Computed properties of In2AlB2N5 (Cm)

The starting structure is that of BN (F-43m), with 2/5 of the B replaced by In and 1/5 of the B replaced by Al in one ordered arrangement.

How was it computed?
VASP relaxed the cell in r2SCAN, with PBE PAW potentials (B, N, Al, In_d), a 520 eV cutoff, Gaussian smearing of 0.02 eV. That geometry also served for the hybrid HSE06 (VASP). A copy was also relaxed with PBEsol (VASP).

Computing times, on virtual CPUs of a shared Intel Xeon server
Method | k-points | One run
r2SCAN (VASP) | 9×9×9 | not given
r2SCAN (GPAW) | 9×9×9 | 32 min on 8 CPUs
PBEsol (VASP) | 9×9×9 | not given
r2SCAN-L (VASP) | 9×9×9 | not given
LAK (VASP) | 9×9×9 | not given
HSE06 (VASP) | 5×5×5 | not given
One run is the wall time to compute the 10-atom cell from scratch, at fixed geometry with those k-points, plus any analysis of its bands, orbitals and charges, which differs between methods.

A machine-learned potential finds that this structure, once disturbed, distorts and gains at least 158 meV per atom.

What does the calculation predict?
Property | r2SCAN | HSE06 | PBEsol
Band gap (eV) | 1.53 | 2.32 | 1.11
Formation energy (eV/atom) | −0.490 | n/a | −0.457
Volume per atom (Å³) | 10.05 | n/a | 9.96
Harmonic-mean electron mass (m_e) | 0.292 | n/a | 0.276
Harmonic-mean hole mass (m_e) | 1.08 | n/a | 1.07

In r2SCAN the gap is indirect; the valence edge is mainly N p; the conduction edge is mainly N s, N p and In s. In GPAW, r2SCAN gives a formation energy of −0.444 eV/atom.

What is known of its stability?
At 0 K, the machine-learned potential PET-MAD-S 1.6 finds it unstable against strain.

Where are the atoms?
Monoclinic, Cm (No. 8), with a = 9.728 Å, b = 2.998 Å, c = 7.689 Å, β = 116.3°
B 2a (0.992, 0, 0.002), 2a (0.218, 0, 0.833)
N 2a (0.978, 0, 0.190), 2a (0.652, 0, 0.712), 2a (0.166, 0, 0.013), 2a (0.816, 0, 0.418), 2a (0.397, 0, 0.894)
Al 2a (0.778, 0, 0.159)
In 2a (0.592, 0, 0.398), 2a (0.412, 0, 0.632)